Relaxed structures: Cd5ZnSSe5

Biaxial strain was applied to Cd5ZnSSe5 in the (0001) plane. Positive strain is tensile. Indices refer to the conventional cell of the ordered crystal (P3m1). The atoms and the rest of the lattice relaxed, so that the only stress is the imposed one.

Cd5ZnSSe5 (P3m1), relaxed in PBEsol (GPAW):
{"group": "P3m1", "cell": {"a": 4.202, "c": 20.797}, "sites": [["Cd", "1a", 0, 0, 0.1579], ["Cd", "1a", 0, 0, 0.5019], ["Cd", "1a", 0, 0, 0.8461], ["Cd", "1c", "2/3", "1/3", 0.3299], ["Cd", "1c", "2/3", "1/3", 0.6738], ["S", "1a", 0, 0, 0.9674], ["Se", "1a", 0, 0, 0.2839], ["Se", "1a", 0, 0, 0.6279], ["Se", "1c", "2/3", "1/3", 0.1124], ["Se", "1c", "2/3", "1/3", 0.4559], ["Se", "1c", "2/3", "1/3", 0.7998], ["Zn", "1c", "2/3", "1/3", 0.9949]]}

Cd5ZnSSe5 (P3m1), -1% biaxial strain in the (0001) plane, relaxed in HSE06 (VASP):
{"group": "P3m1", "cell": {"a": 4.215, "c": 21.176}, "sites": [["Cd", "1a", 0, 0, 0.1584], ["Cd", "1a", 0, 0, 0.5023], ["Cd", "1a", 0, 0, 0.8464], ["Cd", "1c", "2/3", "1/3", 0.3304], ["Cd", "1c", "2/3", "1/3", 0.6742], ["S", "1a", 0, 0, 0.9667], ["Se", "1a", 0, 0, 0.2835], ["Se", "1a", 0, 0, 0.6274], ["Se", "1c", "2/3", "1/3", 0.1121], ["Se", "1c", "2/3", "1/3", 0.4554], ["Se", "1c", "2/3", "1/3", 0.7992], ["Zn", "1c", "2/3", "1/3", 0.9958]]}

Cd5ZnSSe5 (P3m1), -1% biaxial strain in the (0001) plane, relaxed in PBEsol (GPAW):
{"group": "P3m1", "cell": {"a": 4.16, "c": 20.972}, "sites": [["Cd", "1a", 0, 0, 0.1585], ["Cd", "1a", 0, 0, 0.5026], ["Cd", "1a", 0, 0, 0.847], ["Cd", "1c", "2/3", "1/3", 0.3306], ["Cd", "1c", "2/3", "1/3", 0.6746], ["S", "1a", 0, 0, 0.967], ["Se", "1a", 0, 0, 0.2831], ["Se", "1a", 0, 0, 0.6272], ["Se", "1c", "2/3", "1/3", 0.1115], ["Se", "1c", "2/3", "1/3", 0.4552], ["Se", "1c", "2/3", "1/3", 0.7992], ["Zn", "1c", "2/3", "1/3", 0.9952]]}

Cd5ZnSSe5 (P3m1), -1% biaxial strain in the (0001) plane, relaxed in r2SCAN (VASP):
{"group": "P3m1", "cell": {"a": 4.202, "c": 21.186}, "sites": [["Cd", "1a", 0, 0, 0.1582], ["Cd", "1a", 0, 0, 0.5026], ["Cd", "1a", 0, 0, 0.8471], ["Cd", "1c", "2/3", "1/3", 0.3304], ["Cd", "1c", "2/3", "1/3", 0.6747], ["S", "1a", 0, 0, 0.9671], ["Se", "1a", 0, 0, 0.2829], ["Se", "1a", 0, 0, 0.6273], ["Se", "1c", "2/3", "1/3", 0.1112], ["Se", "1c", "2/3", "1/3", 0.4552], ["Se", "1c", "2/3", "1/3", 0.7994], ["Zn", "1c", "2/3", "1/3", 0.9955]]}

Cd5ZnSSe5 (P3m1), -2% biaxial strain in the (0001) plane, relaxed in HSE06 (VASP):
{"group": "P3m1", "cell": {"a": 4.173, "c": 21.344}, "sites": [["Cd", "1a", 0, 0, 0.159], ["Cd", "1a", 0, 0, 0.503], ["Cd", "1a", 0, 0, 0.8471], ["Cd", "1c", "2/3", "1/3", 0.331], ["Cd", "1c", "2/3", "1/3", 0.6749], ["S", "1a", 0, 0, 0.9663], ["Se", "1a", 0, 0, 0.2828], ["Se", "1a", 0, 0, 0.6268], ["Se", "1c", "2/3", "1/3", 0.1113], ["Se", "1c", "2/3", "1/3", 0.4548], ["Se", "1c", "2/3", "1/3", 0.7987], ["Zn", "1c", "2/3", "1/3", 0.996]]}

Cd5ZnSSe5 (P3m1), -2% biaxial strain in the (0001) plane, relaxed in PBEsol (GPAW):
{"group": "P3m1", "cell": {"a": 4.118, "c": 21.147}, "sites": [["Cd", "1a", 0, 0, 0.1591], ["Cd", "1a", 0, 0, 0.5033], ["Cd", "1a", 0, 0, 0.8478], ["Cd", "1c", "2/3", "1/3", 0.3312], ["Cd", "1c", "2/3", "1/3", 0.6754], ["S", "1a", 0, 0, 0.9665], ["Se", "1a", 0, 0, 0.2824], ["Se", "1a", 0, 0, 0.6266], ["Se", "1c", "2/3", "1/3", 0.1107], ["Se", "1c", "2/3", "1/3", 0.4545], ["Se", "1c", "2/3", "1/3", 0.7987], ["Zn", "1c", "2/3", "1/3", 0.9955]]}

Cd5ZnSSe5 (P3m1), -2% biaxial strain in the (0001) plane, relaxed in r2SCAN (VASP):
{"group": "P3m1", "cell": {"a": 4.159, "c": 21.361}, "sites": [["Cd", "1a", 0, 0, 0.1588], ["Cd", "1a", 0, 0, 0.5034], ["Cd", "1a", 0, 0, 0.8478], ["Cd", "1c", "2/3", "1/3", 0.3311], ["Cd", "1c", "2/3", "1/3", 0.6756], ["S", "1a", 0, 0, 0.9667], ["Se", "1a", 0, 0, 0.2822], ["Se", "1a", 0, 0, 0.6268], ["Se", "1c", "2/3", "1/3", 0.1103], ["Se", "1c", "2/3", "1/3", 0.4545], ["Se", "1c", "2/3", "1/3", 0.7989], ["Zn", "1c", "2/3", "1/3", 0.9957]]}

Cd5ZnSSe5 (P3m1), -3% biaxial strain in the (0001) plane, relaxed in HSE06 (VASP):
{"group": "P3m1", "cell": {"a": 4.13, "c": 21.513}, "sites": [["Cd", "1a", 0, 0, 0.1596], ["Cd", "1a", 0, 0, 0.5037], ["Cd", "1a", 0, 0, 0.8479], ["Cd", "1c", "2/3", "1/3", 0.3316], ["Cd", "1c", "2/3", "1/3", 0.6757], ["S", "1a", 0, 0, 0.9659], ["Se", "1a", 0, 0, 0.2821], ["Se", "1a", 0, 0, 0.6262], ["Se", "1c", "2/3", "1/3", 0.1105], ["Se", "1c", "2/3", "1/3", 0.4541], ["Se", "1c", "2/3", "1/3", 0.7982], ["Zn", "1c", "2/3", "1/3", 0.9963]]}

Cd5ZnSSe5 (P3m1), -3% biaxial strain in the (0001) plane, relaxed in PBEsol (GPAW):
{"group": "P3m1", "cell": {"a": 4.075, "c": 21.326}, "sites": [["Cd", "1a", 0, 0, 0.1598], ["Cd", "1a", 0, 0, 0.504], ["Cd", "1a", 0, 0, 0.8486], ["Cd", "1c", "2/3", "1/3", 0.3319], ["Cd", "1c", "2/3", "1/3", 0.6762], ["S", "1a", 0, 0, 0.9661], ["Se", "1a", 0, 0, 0.2817], ["Se", "1a", 0, 0, 0.626], ["Se", "1c", "2/3", "1/3", 0.1099], ["Se", "1c", "2/3", "1/3", 0.4538], ["Se", "1c", "2/3", "1/3", 0.7981], ["Zn", "1c", "2/3", "1/3", 0.9957]]}

Cd5ZnSSe5 (P3m1), -3% biaxial strain in the (0001) plane, relaxed in r2SCAN (VASP):
{"group": "P3m1", "cell": {"a": 4.117, "c": 21.537}, "sites": [["Cd", "1a", 0, 0, 0.1594], ["Cd", "1a", 0, 0, 0.504], ["Cd", "1a", 0, 0, 0.8487], ["Cd", "1c", "2/3", "1/3", 0.3317], ["Cd", "1c", "2/3", "1/3", 0.6763], ["S", "1a", 0, 0, 0.9663], ["Se", "1a", 0, 0, 0.2815], ["Se", "1a", 0, 0, 0.6261], ["Se", "1c", "2/3", "1/3", 0.1095], ["Se", "1c", "2/3", "1/3", 0.4538], ["Se", "1c", "2/3", "1/3", 0.7983], ["Zn", "1c", "2/3", "1/3", 0.9961]]}

Cd5ZnSSe5 (P3m1), -3% biaxial strain in the (0001) plane, other dimensions held, relaxed in HSE06 (VASP):
{"group": "P3m1", "cell": {"a": 4.13, "c": 21.005}, "sites": [["Cd", "1a", 0, 0, 0.1588], ["Cd", "1a", 0, 0, 0.503], ["Cd", "1a", 0, 0, 0.8474], ["Cd", "1c", "2/3", "1/3", 0.3309], ["Cd", "1c", "2/3", "1/3", 0.6751], ["S", "1a", 0, 0, 0.9669], ["Se", "1a", 0, 0, 0.2827], ["Se", "1a", 0, 0, 0.6269], ["Se", "1c", "2/3", "1/3", 0.111], ["Se", "1c", "2/3", "1/3", 0.4548], ["Se", "1c", "2/3", "1/3", 0.7989], ["Zn", "1c", "2/3", "1/3", 0.9953]]}

Cd5ZnSSe5 (P3m1), -3% biaxial strain in the (0001) plane, other dimensions held, relaxed in PBEsol (GPAW):
{"group": "P3m1", "cell": {"a": 4.075, "c": 20.797}, "sites": [["Cd", "1a", 0, 0, 0.1589], ["Cd", "1a", 0, 0, 0.5033], ["Cd", "1a", 0, 0, 0.8481], ["Cd", "1c", "2/3", "1/3", 0.3311], ["Cd", "1c", "2/3", "1/3", 0.6756], ["S", "1a", 0, 0, 0.9673], ["Se", "1a", 0, 0, 0.2823], ["Se", "1a", 0, 0, 0.6268], ["Se", "1c", "2/3", "1/3", 0.1103], ["Se", "1c", "2/3", "1/3", 0.4545], ["Se", "1c", "2/3", "1/3", 0.799], ["Zn", "1c", "2/3", "1/3", 0.9946]]}

Cd5ZnSSe5 (P3m1), -3% biaxial strain in the (0001) plane, other dimensions held, relaxed in r2SCAN (VASP):
{"group": "P3m1", "cell": {"a": 4.117, "c": 21.014}, "sites": [["Cd", "1a", 0, 0, 0.1586], ["Cd", "1a", 0, 0, 0.5033], ["Cd", "1a", 0, 0, 0.8482], ["Cd", "1c", "2/3", "1/3", 0.3309], ["Cd", "1c", "2/3", "1/3", 0.6756], ["S", "1a", 0, 0, 0.9674], ["Se", "1a", 0, 0, 0.2821], ["Se", "1a", 0, 0, 0.6268], ["Se", "1c", "2/3", "1/3", 0.1102], ["Se", "1c", "2/3", "1/3", 0.4544], ["Se", "1c", "2/3", "1/3", 0.7991], ["Zn", "1c", "2/3", "1/3", 0.9952]]}
